Computed properties of In4PSb3 (R3m)

The starting structure is that of InSb (F-43m), with 1/4 of the Sb replaced by P in one ordered arrangement.

Our DFT code relaxed the cell in r2SCAN, with our DFT code's soft PAW datasets, plane waves to 500 eV, Gaussian smearing of 0.1 eV. A copy was also relaxed with PBEsol (our DFT code) and the machine-learned potential PET-OMAD-S.

Computing times, on virtual CPUs of a shared AMD EPYC server
Method | k-points | One run
r2SCAN (our DFT code) | 9×9×9 | 2.2 min on 2 CPUs
r2SCAN (VASP) | 9×9×9 | not given
PBEsol (our DFT code) | 9×9×9 | 2.4 min on 1 CPU
r2SCAN+D3(BJ) (our DFT code) | 9×9×9 | 2.4 min on 1 CPU
HSE06 (our DFT code) | 9×9×9 | 2 min on 16 CPUs
PET-OMAD-S | n/a | under 1 s on 1 CPU
One run is the wall time to compute the 8-atom cell from scratch, at fixed geometry with those k-points, plus any analysis of its bands, orbitals and charges, which differs between methods.

The formation energy's elemental references include orthorhombic P. The hardness isn't simulated, but is estimated as 0.151 times the shear modulus, by Teter's empirical rule. In tests on known covalent crystals, that was typically within 20% of the measured hardness, and at times 50% off. It leaves out the hardening of real samples by alloying, dopants and other defects.

The crystal is trigonal, R3m (No. 160, hexagonal axes), with a = 4.523 Å, c = 44.381 Å. Its sites are P 3a (0, 0, 0.8127); In 3a (0, 0, 0.0018), 3a (0, 0, 0.7549), 3a (0, 0, 0.4952), 3a (0, 0, 0.2486); Sb 3a (0, 0, 0.0654), 3a (0, 0, 0.5592), 3a (0, 0, 0.3123).

Property | Method and value
Formation energy (eV/atom) | r2SCAN gives −0.233, PBEsol gives −0.068, PET-OMAD-S gives −0.068
Volume per atom (Å³) | r2SCAN gives 32.77, PBEsol gives 32.21, PET-OMAD-S gives 32.16
Bulk modulus (GPa) | PBEsol gives 47, PET-OMAD-S gives 45
Vickers hardness estimate (GPa) | PBEsol gives 3.3, PET-OMAD-S gives 3.1

It has no band gap in r2SCAN, and the states at the Fermi level are mainly Sb p. It has none in HSE06 either.

At 0 K, PBEsol finds no imaginary vibration at the zone centre.